Relaxed structures: AgGaS2

In AgGaS2, one Ag atom in 8 was replaced by Na or Mg. All runs used one cell of 32 atoms, in which the atoms and the lattice relaxed.

Na substituting for Ag in AgGaS2 (I-42d), 1 in 8, relaxed in LDA (GPAW):
{"group": "I-4", "cell": {"a": 7.972, "c": 20.866}, "sites": [["Ag", "2a", 0, 0, 0], ["Ag", "2b", 0, 0, 0.5], ["Ag", "2c", 0, 0.5, 0.25], ["Ag", "8g", 0.2496, 0.2499, 0.875], ["Ga", "4e", 0, 0, 0.2504], ["Ga", "4f", 0, 0.5, 0.5016], ["Ga", "8g", 0.2461, 0.7465, 0.376], ["Na", "2d", 0, 0.5, 0.75], ["S", "8g", 0.0115, 0.7345, 0.4388], ["S", "8g", 0.0128, 0.2363, 0.1877], ["S", "8g", 0.015, 0.7375, 0.9369], ["S", "8g", 0.016, 0.2274, 0.6844]]}

Mg substituting for Ag in AgGaS2 (I-42d), 1 in 8, relaxed in LDA (GPAW):
{"group": "I-4", "cell": {"a": 7.905, "c": 21.285}, "sites": [["Ag", "2a", 0, 0, 0], ["Ag", "2c", 0, 0.5, 0.25], ["Ag", "2d", 0, 0.5, 0.75], ["Ag", "8g", 0.2456, 0.248, 0.3762], ["Ga", "4e", 0, 0, 0.2484], ["Ga", "4f", 0, 0.5, 0.503], ["Ga", "8g", 0.2461, 0.748, 0.8729], ["Mg", "2b", 0, 0, 0.5], ["S", "8g", 0.0109, 0.2359, 0.6886], ["S", "8g", 0.0112, 0.2389, 0.1867], ["S", "8g", 0.012, 0.7395, 0.9364], ["S", "8g", 0.0181, 0.739, 0.4386]]}
